Crystal record: Ga4AlPSb4 (Cm)

The starting structure is that of GaSb (F-43m), with 1/5 of the Sb replaced by P and 1/5 of the Ga replaced by Al in one ordered arrangement.

Method
The geometry is from PBE (VASP, 520 eV cutoff) under symmetry constraints. Values from the machine-learned potential PET-MAD-S 1.6 follow a separate relaxation.

Computing times, on virtual CPUs of a shared server
Method | k-points | One run
PBE (VASP) | 8×8×8 | 3 min on 12 CPUs
PET-MAD-S 1.6 | n/a | under 1 s on 1 CPU
One run is the wall time to compute the 10-atom cell from scratch, at fixed geometry with those k-points, plus any analysis of its bands, orbitals and charges, which differs between methods.

The formation energy's elemental references include orthorhombic P.

Structure
data_Ga4AlPSb4
_symmetry_space_group_name_H-M 'Cm'
_symmetry_Int_Tables_number 8
_cell_length_a 14.23
_cell_length_b 4.301
_cell_length_c 10.526
_cell_angle_alpha 90
_cell_angle_beta 119.51
_cell_angle_gamma 90
loop_
_atom_site_label
_atom_site_fract_x
_atom_site_fract_y
_atom_site_fract_z
Al1 0.3959 0 0.6028
P1 0.0013 0 0.251
Ga1 0.0036 0 0.024
Ga2 0.8167 0 0.2013
Ga3 0.1967 0 0.7958
Ga4 0.5873 0 0.377
Sb1 0.4036 0 0.8631
Sb2 0.7956 0 0.4425
Sb3 0.2041 0 0.0545
Sb4 0.5952 0 0.638

Al has 4 Sb at 2.67 to 2.69 Å.

Stability
At 0 K, PET-MAD-S 1.6 finds no imaginary vibration in a supercell of 80 atoms.

Properties
Property | Method and value
Band gap (eV) | PBE gives 0.05
Formation energy (eV/atom) | PBE gives −0.184, PET-MAD-S 1.6 gives −0.261
Volume per atom (Å³) | PBE gives 28.03, PET-MAD-S 1.6 gives 27.07
Bulk modulus (GPa) | PET-MAD-S 1.6 gives 53

The PBE gap is so narrow that the bands may be crossed or inverted. Local-orbital LDA in the program SIESTA disagrees on the band gap, giving 0.35 eV.